In4Sb3Se (Pmm2)

In4Sb3Se was derived from Sc4Sb3Se (Pmm2) by replacing Sc by In.

r2SCAN: meta-GGA DFT (VASP), gave the structure
PBEsol: plane-wave DFT (VASP), relaxed for itself
PET-OMat-S: machine-learned potential, relaxed for itself

Computing times, on virtual CPUs of a shared AMD EPYC server
Method | k-points | One run
r2SCAN (VASP) | 9×5×5 | 3.8 min on 4 CPUs
PBEsol (VASP) | 9×5×5 | 2.6 min on 2 CPUs
mBEEF (VASP) | 9×5×5 | 2.5 min on 6 CPUs
PET-OMat-S | n/a | under 1 s on 1 CPU
One run is the wall time to compute the 8-atom cell from scratch, at fixed geometry with those k-points, plus any analysis of its bands, orbitals and charges, which differs between methods.

The density of states is a broadened average over interpolated bands, and can be 20% or more from the value at the Fermi level itself.

{"space_group": "Pmm2 (No. 25)", "abc_angstrom": [4.208, 7.259, 7.271], "angles": [90, 90, 90], "sites": [["In", "2g", 0, 0.2541, 0.9951], ["In", "2h", 0.5, 0.2506, 0.4906], ["Se", "1d", 0.5, 0.5, 0.1639], ["Sb", "1a", 0, 0, 0.3216], ["Sb", "1b", 0, 0.5, 0.6597], ["Sb", "1c", 0.5, 0, 0.8355]]}

At 0 K, PET-OMat-S finds almost no stiffness against one strain.

Property | r2SCAN | PBEsol | PET-OMat-S
Formation energy (eV/atom) | −0.147 | −0.079 | −0.069
Volume per atom (Å³) | 27.76 | 27.01 | 28.71
Density of states at E_F (states/eV per atom) | 0.43 | 0.46 | n/a

It has no band gap in r2SCAN.